Relaxed structures: InGaN2

One point defect at a time was put into InGaN2: N vacancy (next to 1 Ga and 3 In); Ga vacancy (site 2 of 2). The perfect cell has 32 atoms. Its lattice was held, and the atoms relaxed.

InGaN2 (P3m1), relaxed in PBE (VASP):
{"group": "P3m1", "cell": {"a": 3.398, "c": 11.125}, "sites": [["Ga", "1a", 0, 0, 0.7388], ["Ga", "1c", "2/3", "1/3", 0.5084], ["In", "1a", 0, 0, 0.26], ["In", "1c", "2/3", "1/3", 0.9902], ["N", "1a", 0, 0, 0.0649], ["N", "1a", 0, 0, 0.5619], ["N", "1c", "2/3", "1/3", 0.3334], ["N", "1c", "2/3", "1/3", 0.7924]]}

A neutral N vacancy (next to 1 Ga and 3 In) in InGaN2 (P3m1), 32-atom cell, relaxed in PBE (VASP):
{"group": "P3m1", "cell": {"a": 6.796, "c": 11.125}, "sites": [["Ga", "1a", 0, 0, 0.4754], ["Ga", "1c", "2/3", "1/3", 0.261], ["Ga", "3d", 0.1682, 0.3363, 0.2596], ["Ga", "3d", 0.5012, 0.0024, 0.4936], ["In", "1a", 0, 0, 0.0119], ["In", "1c", "2/3", "1/3", 0.7423], ["In", "3d", 0.0007, 0.5003, 0.0087], ["In", "3d", 0.1567, 0.3133, 0.7389], ["N", "1a", 0, 0, 0.2114], ["N", "1c", "2/3", "1/3", 0.4388], ["N", "1c", "2/3", "1/3", 0.9361], ["N", "3d", 0.0002, 0.5001, 0.2085], ["N", "3d", 0.003, 0.5015, 0.6685], ["N", "3d", 0.1659, 0.3318, 0.9347], ["N", "3d", 0.1669, 0.3339, 0.4396]]}

A neutral Ga vacancy (site 2 of 2) in InGaN2 (P3m1), 32-atom cell, spin-polarized, relaxed in PBE (VASP):
{"group": "P3m1", "cell": {"a": 6.796, "c": 11.125}, "sites": [["Ga", "1c", "2/3", "1/3", 0.2595], ["Ga", "3d", 0.1676, 0.3351, 0.2605], ["Ga", "3d", 0.5014, 0.0028, 0.4921], ["In", "1a", 0, 0, 0.0097], ["In", "1c", "2/3", "1/3", 0.7413], ["In", "3d", 0.17, 0.34, 0.7397], ["In", "3d", 0.5005, 0.001, 0.0097], ["N", "1a", 0, 0, 0.2095], ["N", "1a", 0, 0, 0.692], ["N", "1c", "2/3", "1/3", 0.4376], ["N", "1c", "2/3", "1/3", 0.9343], ["N", "3d", 0.1672, 0.3344, 0.9355], ["N", "3d", 0.1894, 0.3787, 0.4324], ["N", "3d", 0.5012, 0.0024, 0.205], ["N", "3d", 0.5013, 0.0025, 0.6666]]}
